Relaxed structures: Na2MgZrTe4

In Na2MgZrTe4, every Zr atom was replaced by Ti, Sn or Hf. Each began in the structure of Na2MgZrTe4, and the atoms and the lattice relaxed within its symmetry.

Na2MgZrTe4 (P2/m), relaxed in LDA (VASP):
{"group": "P2/m", "cell": {"a": 7.244, "b": 4.125, "c": 7.679, "beta": 108.08}, "sites": [["Mg", "1f", 0, 0.5, 0.5], ["Na", "1a", 0, 0, 0], ["Na", "1e", 0.5, 0.5, 0], ["Te", "2m", 0.2429, 0, 0.7214], ["Te", "2n", 0.2635, 0.5, 0.2736], ["Zr", "1g", 0.5, 0, 0.5]]}

Na2MgZrTe4 (P2/m), relaxed in r2SCAN+SOC (our DFT code):
{"group": "P2/m", "cell": {"a": 7.392, "b": 4.231, "c": 7.838, "beta": 108.19}, "sites": [["Mg", "1f", 0, 0.5, 0.5], ["Na", "1a", 0, 0, 0], ["Na", "1e", 0.5, 0.5, 0], ["Te", "2m", 0.2434, 0, 0.7182], ["Te", "2n", 0.2651, 0.5, 0.2761], ["Zr", "1g", 0.5, 0, 0.5]]}

Na2MgZrTe4 (P2/m), relaxed in HISS (our DFT code):
{"group": "P2/m", "cell": {"a": 7.363, "b": 4.218, "c": 7.86, "beta": 108.01}, "sites": [["Mg", "1f", 0, 0.5, 0.5], ["Na", "1a", 0, 0, 0], ["Na", "1e", 0.5, 0.5, 0], ["Te", "2m", 0.2436, 0, 0.7158], ["Te", "2n", 0.2668, 0.5, 0.2784], ["Zr", "1g", 0.5, 0, 0.5]]}

Na2MgTiTe4 (P2/m), relaxed in PBEsol (our DFT code):
{"group": "P2/m", "cell": {"a": 7.266, "b": 3.948, "c": 7.828, "beta": 106.18}, "sites": [["Mg", "1f", 0, 0.5, 0.5], ["Na", "1a", 0, 0, 0], ["Na", "1e", 0.5, 0.5, 0], ["Te", "2m", 0.2519, 0, 0.7157], ["Te", "2n", 0.2757, 0.5, 0.2879], ["Ti", "1g", 0.5, 0, 0.5]]}

Na2MgTiTe4 (P2/m), relaxed in r2SCAN+SOC (our DFT code):
{"group": "P2/m", "cell": {"a": 7.285, "b": 4.095, "c": 7.819, "beta": 107.32}, "sites": [["Mg", "1f", 0, 0.5, 0.5], ["Na", "1a", 0, 0, 0], ["Na", "1e", 0.5, 0.5, 0], ["Te", "2m", 0.2509, 0, 0.7155], ["Te", "2n", 0.2744, 0.5, 0.2867], ["Ti", "1g", 0.5, 0, 0.5]]}

Na2MgTiTe4 (P2/m), relaxed in HISS (our DFT code):
{"group": "P2/m", "cell": {"a": 7.24, "b": 4.125, "c": 7.814, "beta": 107.52}, "sites": [["Mg", "1f", 0, 0.5, 0.5], ["Na", "1a", 0, 0, 0], ["Na", "1e", 0.5, 0.5, 0], ["Te", "2m", 0.2517, 0, 0.7119], ["Te", "2n", 0.2773, 0.5, 0.2901], ["Ti", "1g", 0.5, 0, 0.5]]}

Na2MgSnTe4 (P2/m), relaxed in PBEsol (our DFT code):
{"group": "P2/m", "cell": {"a": 7.348, "b": 4.146, "c": 7.971, "beta": 107.0}, "sites": [["Mg", "1f", 0, 0.5, 0.5], ["Na", "1a", 0, 0, 0], ["Na", "1e", 0.5, 0.5, 0], ["Sn", "1g", 0.5, 0, 0.5], ["Te", "2m", 0.2405, 0, 0.7199], ["Te", "2n", 0.2522, 0.5, 0.2773]]}

Na2MgSnTe4 (P2/m), relaxed in r2SCAN+SOC (our DFT code):
{"group": "P2/m", "cell": {"a": 7.386, "b": 4.262, "c": 7.952, "beta": 107.6}, "sites": [["Mg", "1f", 0, 0.5, 0.5], ["Na", "1a", 0, 0, 0], ["Na", "1e", 0.5, 0.5, 0], ["Sn", "1g", 0.5, 0, 0.5], ["Te", "2m", 0.2436, 0, 0.7185], ["Te", "2n", 0.2534, 0.5, 0.2754]]}

Na2MgSnTe4 (P2/m), relaxed in HISS (our DFT code):
{"group": "P2/m", "cell": {"a": 7.325, "b": 4.276, "c": 7.948, "beta": 107.9}, "sites": [["Mg", "1f", 0, 0.5, 0.5], ["Na", "1a", 0, 0, 0], ["Na", "1e", 0.5, 0.5, 0], ["Sn", "1g", 0.5, 0, 0.5], ["Te", "2m", 0.2506, 0, 0.7112], ["Te", "2n", 0.2552, 0.5, 0.2778]]}

Na2MgHfTe4 (P2/m), relaxed in PBEsol (our DFT code):
{"group": "P2/m", "cell": {"a": 7.295, "b": 4.158, "c": 7.798, "beta": 107.88}, "sites": [["Hf", "1g", 0.5, 0, 0.5], ["Mg", "1f", 0, 0.5, 0.5], ["Na", "1a", 0, 0, 0], ["Na", "1e", 0.5, 0.5, 0], ["Te", "2m", 0.2447, 0, 0.7174], ["Te", "2n", 0.2675, 0.5, 0.2785]]}

Na2MgHfTe4 (P2/m), relaxed in LDA (VASP):
{"group": "P2/m", "cell": {"a": 7.225, "b": 4.118, "c": 7.67, "beta": 108.03}, "sites": [["Hf", "1g", 0.5, 0, 0.5], ["Mg", "1f", 0, 0.5, 0.5], ["Na", "1a", 0, 0, 0], ["Na", "1e", 0.5, 0.5, 0], ["Te", "2m", 0.2449, 0, 0.7202], ["Te", "2n", 0.2661, 0.5, 0.2759]]}

Na2MgHfTe4 (P2/m), relaxed in HISS (our DFT code):
{"group": "P2/m", "cell": {"a": 7.351, "b": 4.207, "c": 7.857, "beta": 107.93}, "sites": [["Hf", "1g", 0.5, 0, 0.5], ["Mg", "1f", 0, 0.5, 0.5], ["Na", "1a", 0, 0, 0], ["Na", "1e", 0.5, 0.5, 0], ["Te", "2m", 0.2448, 0, 0.7152], ["Te", "2n", 0.2683, 0.5, 0.2798]]}
